Relaxed structures: MgZnCo4S8

One point defect at a time was put into MgZnCo4S8: S vacancy (next to 3 Co and 1 Mg); Cu interstitial. The perfect cell has 28 atoms. Its lattice was held, and the atoms relaxed.

MgZnCo4S8 (F-43m), relaxed in r2SCAN:
{"group": "F-43m", "cell": {"a": 9.672}, "sites": [["Co", "16e", 0.1254, 0.1254, 0.3746], ["Mg", "4a", 0, 0, 0], ["S", "16e", 0.1102, 0.1102, 0.6102], ["S", "16e", 0.1423, 0.1423, 0.1423], ["Zn", "4d", 0.25, 0.25, 0.75]]}

MgZnCo4S8 (F-43m), relaxed in r2SCAN+rVV10:
{"group": "F-43m", "cell": {"a": 9.641}, "sites": [["Co", "16e", 0.1254, 0.1254, 0.3746], ["Mg", "4a", 0, 0, 0], ["S", "16e", 0.1104, 0.1104, 0.6104], ["S", "16e", 0.1422, 0.1422, 0.1422], ["Zn", "4d", 0.25, 0.25, 0.75]]}

A neutral S vacancy (next to 3 Co and 1 Mg) in MgZnCo4S8 (F-43m), 28-atom cell, relaxed in r2SCAN:
27
Lattice="4.836 0 4.836 4.836 0 -4.836 0 9.672 0" pbc="T T T"
S 3.792 3.737 -3.759
Zn 2.43 2.429 -2.406
S 3.459 6.236 -1.377
S 6.273 3.39 -1.345
Co 6.034 1.197 -1.213
Co 3.625 8.499 -1.211
S 5.925 8.604 -1.058
S 3.789 1.068 -1.047
S 1.077 3.737 -1.044
Mg 4.834 4.801 -0.002
S 5.921 1.058 1.085
S 1.073 5.879 1.073
S 3.778 8.604 1.089
Co 3.623 1.197 1.198
Co 1.246 3.589 1.246
Co 8.467 6.048 1.202
Co 6.06 8.453 1.224
S 8.315 8.351 1.333
S 1.39 1.333 1.39
S 3.491 3.39 1.437
S 6.216 6.21 1.38
Zn 2.407 7.233 2.407
S 6.169 8.351 3.479
Co 3.641 3.595 3.641
Co 6.038 6.048 3.631
S 3.771 5.873 3.771
Mg 4.612 0.271 4.612

A neutral S vacancy (next to 3 Co and 1 Mg) in MgZnCo4S8 (F-43m), 28-atom cell, relaxed in PBEsol:
27
Lattice="4.789 0 4.789 4.789 0 -4.789 0 9.5781 0" pbc="T T T"
S 3.771 3.71 -3.73
Zn 2.422 2.398 -2.367
S 3.407 6.204 -1.382
S 6.228 3.338 -1.346
Co 6.004 1.181 -1.203
Co 3.593 8.428 -1.196
S 3.784 1.042 -1.005
S 1.059 3.71 -1.018
S 5.864 8.524 -1.031
Mg 4.784 4.761 -0.006
S 5.861 1.032 1.072
S 1.05 5.805 1.05
S 3.758 8.524 1.075
Co 3.586 1.181 1.215
Co 1.236 3.551 1.236
Co 8.385 5.988 1.186
Co 6.008 8.367 1.218
S 8.228 8.268 1.328
S 1.381 1.324 1.381
S 3.443 3.338 1.438
S 6.172 6.169 1.383
Zn 2.388 7.147 2.388
S 6.117 8.268 3.439
Co 3.608 3.521 3.608
Co 5.975 5.988 3.596
S 3.751 5.786 3.751
Mg 4.455 0.375 4.455

A neutral S vacancy (next to 3 Co and 1 Mg) in MgZnCo4S8 (F-43m), 28-atom cell, relaxed in r2SCAN+rVV10:
27
Lattice="4.8204 0 4.8204 4.8204 0 -4.8204 0 9.6407 0" pbc="T T T"
S 3.78 3.722 -3.743
Zn 2.428 2.418 -2.392
S 3.449 6.218 -1.372
S 6.252 3.378 -1.34
Co 6.025 1.19 -1.209
Co 3.615 8.474 -1.205
S 5.91 8.571 -1.054
S 3.783 1.066 -1.037
S 1.077 3.722 -1.04
Mg 4.818 4.787 -0.002
S 5.907 1.055 1.087
S 1.071 5.859 1.071
S 3.767 8.571 1.09
Co 3.611 1.19 1.205
Co 1.242 3.575 1.242
Co 8.44 6.028 1.197
Co 6.044 8.425 1.223
S 8.295 8.331 1.324
S 1.379 1.321 1.379
S 3.481 3.378 1.432
S 6.195 6.19 1.375
Zn 2.401 7.205 2.401
S 6.144 8.331 3.475
Co 3.63 3.571 3.63
Co 6.018 6.028 3.62
S 3.758 5.848 3.758
Mg 4.556 0.308 4.556

A neutral Cu interstitial in MgZnCo4S8 (F-43m), 28-atom cell, spin-polarized, relaxed in r2SCAN:
29
Lattice="4.836 0 4.836 4.836 0 -4.836 0 9.672 0" pbc="T T T"
S 3.762 3.707 -3.762
Co 3.616 5.987 -3.616
S 3.468 8.245 -3.468
Zn 2.418 2.346 -2.418
S 6.212 3.467 -1.376
S 3.445 6.15 -1.391
S 1.368 8.245 -1.368
Co 6.02 1.242 -1.184
Co 1.22 5.987 -1.22
Co 3.603 8.391 -1.233
S 3.771 1.009 -1.065
S 1.074 3.707 -1.074
S 5.856 8.351 -1.02
Mg 4.836 4.824 0
Mg 0 9.616 0
S 1.029 5.815 1.029
S 3.816 8.351 1.02
S 5.901 1.009 1.065
Co 3.652 1.242 1.184
Co 1.206 3.592 1.206
Co 6.069 8.391 1.233
S 1.345 1.363 1.345
S 3.46 3.467 1.376
S 6.227 6.15 1.391
Zn 2.418 6.856 2.418
Cu 2.418 9.216 2.418
S 3.491 1.363 3.491
Co 3.63 3.592 3.63
S 3.807 5.815 3.807

A neutral Cu interstitial in MgZnCo4S8 (F-43m), 28-atom cell, spin-polarized, relaxed in PBEsol:
29
Lattice="4.789 0 4.789 4.789 0 -4.789 0 9.5781 0" pbc="T T T"
S 3.736 3.685 -3.736
Co 3.581 5.935 -3.581
S 3.421 8.152 -3.421
Zn 2.395 2.324 -2.395
S 6.166 3.407 -1.377
S 3.402 6.108 -1.387
S 1.368 8.152 -1.368
Co 5.967 1.219 -1.178
Co 1.208 5.935 -1.208
Co 3.567 8.319 -1.222
S 1.053 3.685 -1.053
S 3.747 0.987 -1.042
S 5.781 8.294 -0.992
Mg 4.789 4.77 0
Mg 0 9.521 0
S 5.831 0.987 1.042
S 1.005 5.75 1.005
S 3.797 8.294 0.992
Co 3.611 1.219 1.178
Co 1.194 3.555 1.194
Co 6.011 8.319 1.222
S 1.344 1.368 1.344
S 3.412 3.407 1.377
S 6.177 6.108 1.387
Zn 2.395 6.778 2.395
Cu 2.394 9.116 2.394
S 3.445 1.368 3.445
Co 3.595 3.555 3.595
S 3.784 5.75 3.784

A neutral Cu interstitial in MgZnCo4S8 (F-43m), 28-atom cell, spin-polarized, relaxed in r2SCAN+rVV10:
29
Lattice="4.8204 0 4.8204 4.8204 0 -4.8204 0 9.6407 0" pbc="T T T"
S 3.748 3.694 -3.748
Co 3.604 5.968 -3.604
S 3.458 8.219 -3.458
Zn 2.41 2.339 -2.41
S 6.19 3.456 -1.37
S 3.436 6.129 -1.385
S 1.362 8.219 -1.362
Co 6 1.236 -1.18
Co 1.216 5.968 -1.216
Co 3.592 8.365 -1.229
S 3.757 1.006 -1.063
S 1.073 3.694 -1.073
S 5.837 8.321 -1.017
Mg 4.82 4.808 0
Mg 0 9.585 0
S 1.026 5.799 1.026
S 3.803 8.321 1.017
S 5.884 1.006 1.063
Co 3.641 1.236 1.18
Co 1.202 3.581 1.202
Co 6.049 8.365 1.229
S 1.339 1.359 1.339
S 3.45 3.456 1.37
S 6.205 6.129 1.385
Zn 2.41 6.836 2.41
Cu 2.41 9.186 2.41
S 3.482 1.359 3.482
Co 3.619 3.581 3.619
S 3.794 5.799 3.794
